RbKPtC2 (P3m1)

The starting structure is a calculated one from the Open Quantum Materials Database.

How was it computed?
Structure relaxed by HSE06 in the program VASP. Relaxed separately: r2SCAN (VASP), the machine-learned potential PET-MAD-S 1.6 and rSCAN (GPAW).

Computing times, on virtual CPUs of a shared Intel Xeon server
Method | k-points | One run
HSE06 (VASP) | 5×5×5 | not given
r2SCAN (VASP) | 5×5×5 | not given
rSCAN (GPAW) | 5×5×5 | 81 s on 2 CPUs
TM (VASP) | 5×5×5 | not given
G0W0@r2SCAN (VASP) | 4×4×4 | not given
evGW0@r2SCAN (VASP) | 3×3×2 | not given
PET-MAD-S 1.6 | n/a | under 1 s on 1 CPU
One run is the wall time to compute the 5-atom cell from scratch, at fixed geometry with those k-points, plus any analysis of its bands, orbitals and charges, which differs between methods.

Spin-orbit coupling is left out of the properties listed below, though the crystal holds Pt. The formation energy's elemental references include diamond-cubic C.

Where are the atoms?
The crystal is trigonal (P3m1). Its primitive cell in POSCAR format:
RbKPtC2
1.0
5.3172 0 0
-2.6586 4.6049 0
0 0 5.2151
C K Rb Pt
2 1 1 1
Direct
0.6667 0.3333 0.097
0.6667 0.3333 0.3388
0.3333 0.6667 0.4578
0 0 0.0093
0.6667 0.3333 0.7174

What is known of its stability?
At 0 K, PBEsol in the program Quantum ESPRESSO finds no imaginary vibration at the zone centre.

What does the calculation predict?
Property | HSE06 | r2SCAN | PET-MAD-S 1.6 | rSCAN
Band gap (eV) | 1.76 | 1.13 | n/a | 1.19
Formation energy (eV/atom) | −0.139 | −0.214 | −0.199 | −0.179
Volume per atom (Å³) | 25.54 | 25.14 | 24.73 | 24.91
Bulk modulus (GPa) | n/a | n/a | 42 | n/a
Harmonic-mean electron mass (m_e) | n/a | 0.279 | n/a | n/a
Shear modulus (GPa) | n/a | n/a | 18 | n/a

In HSE06 the gap is nearly direct. The self-consistent evGW0@r2SCAN in the program VASP gives a band gap of 1.69 eV. Local-orbital LDA in the program SIESTA disagrees on the formation energy, giving 0.008 eV/atom. TM in the program VASP disagrees on the formation energy, giving 0.000 eV/atom.